Relaxed structures: Ag4TeSe5

In Ag4TeSe5, every Ag atom was replaced by Cu or Au. Each began in the structure of Ag4TeSe5, and the atoms and the lattice relaxed within its symmetry.

Ag4TeSe5 (I4/m), relaxed in PBEsol:
{"group": "I4/m", "cell": {"a": 8.712, "c": 5.5}, "sites": [["Ag", "8h", 0.1062, 0.7034, 0.5], ["Se", "2b", 0, 0, 0.5], ["Se", "8h", 0.0949, 0.6927, 0], ["Te", "2a", 0, 0, 0]]}

Ag4TeSe5 (I4/m), relaxed in HSE06:
{"group": "I4/m", "cell": {"a": 8.908, "c": 5.518}, "sites": [["Ag", "8h", 0.1055, 0.7059, 0.5], ["Se", "2b", 0, 0, 0.5], ["Se", "8h", 0.0838, 0.7024, 0], ["Te", "2a", 0, 0, 0]]}

Cu4TeSe5 (I4/m), unstable to distortion according to a learned potential, relaxed in PBEsol:
{"group": "I4/m", "cell": {"a": 8.219, "c": 5.317}, "sites": [["Cu", "8h", 0.1115, 0.7003, 0.5], ["Se", "2b", 0, 0, 0.5], ["Se", "8h", 0.1092, 0.6786, 0], ["Te", "2a", 0, 0, 0]]}

Cu4TeSe5 (I4/m), unstable to distortion according to a learned potential, relaxed in HSE06:
{"group": "I4/m", "cell": {"a": 8.343, "c": 5.353}, "sites": [["Cu", "8h", 0.1108, 0.7021, 0.5], ["Se", "2b", 0, 0, 0.5], ["Se", "8h", 0.1007, 0.6874, 0], ["Te", "2a", 0, 0, 0]]}

Au4TeSe5 (I4/m), unstable to distortion according to a learned potential, relaxed in PBEsol (doubtful):
{"group": "I4/m", "cell": {"a": 8.674, "c": 5.497}, "sites": [["Au", "8h", 0.1061, 0.7017, 0.5], ["Se", "2b", 0, 0, 0.5], ["Se", "8h", 0.1089, 0.6825, 0], ["Te", "2a", 0, 0, 0]]}

Au4TeSe5 (I4/m), unstable to distortion according to a learned potential, relaxed in r2SCAN:
{"group": "I4/m", "cell": {"a": 8.773, "c": 5.551}, "sites": [["Au", "8h", 0.1049, 0.7011, 0.5], ["Se", "2b", 0, 0, 0.5], ["Se", "8h", 0.11, 0.6838, 0], ["Te", "2a", 0, 0, 0]]}

Au4TeSe5 (I4/m), unstable to distortion according to a learned potential, relaxed in HSE06:
{"group": "I4/m", "cell": {"a": 8.753, "c": 5.536}, "sites": [["Au", "8h", 0.1047, 0.7026, 0.5], ["Se", "2b", 0, 0, 0.5], ["Se", "8h", 0.0938, 0.6921, 0], ["Te", "2a", 0, 0, 0]]}

Au4TeSe5 (I4/m), held on the lattice of Ag4TeSe5, relaxed in PBEsol (doubtful):
{"group": "I4/m", "cell": {"a": 8.712, "c": 5.501}, "sites": [["Au", "8h", 0.1059, 0.7016, 0.5], ["Se", "2b", 0, 0, 0.5], ["Se", "8h", 0.1098, 0.6823, 0], ["Te", "2a", 0, 0, 0]]}

Au4TeSe5 (I4/m), held on the lattice of Ag4TeSe5, relaxed in r2SCAN:
{"group": "I4/m", "cell": {"a": 8.868, "c": 5.555}, "sites": [["Au", "8h", 0.1043, 0.7012, 0.5], ["Se", "2b", 0, 0, 0.5], ["Se", "8h", 0.1129, 0.6832, 0], ["Te", "2a", 0, 0, 0]]}

Au4TeSe5 (I4/m), held on the lattice of Ag4TeSe5, relaxed in HSE06:
{"group": "I4/m", "cell": {"a": 8.925, "c": 5.508}, "sites": [["Au", "8h", 0.0975, 0.707, 0.5], ["Se", "2b", 0, 0, 0.5], ["Se", "8h", 0.0692, 0.6986, 0], ["Te", "2a", 0, 0, 0]]}
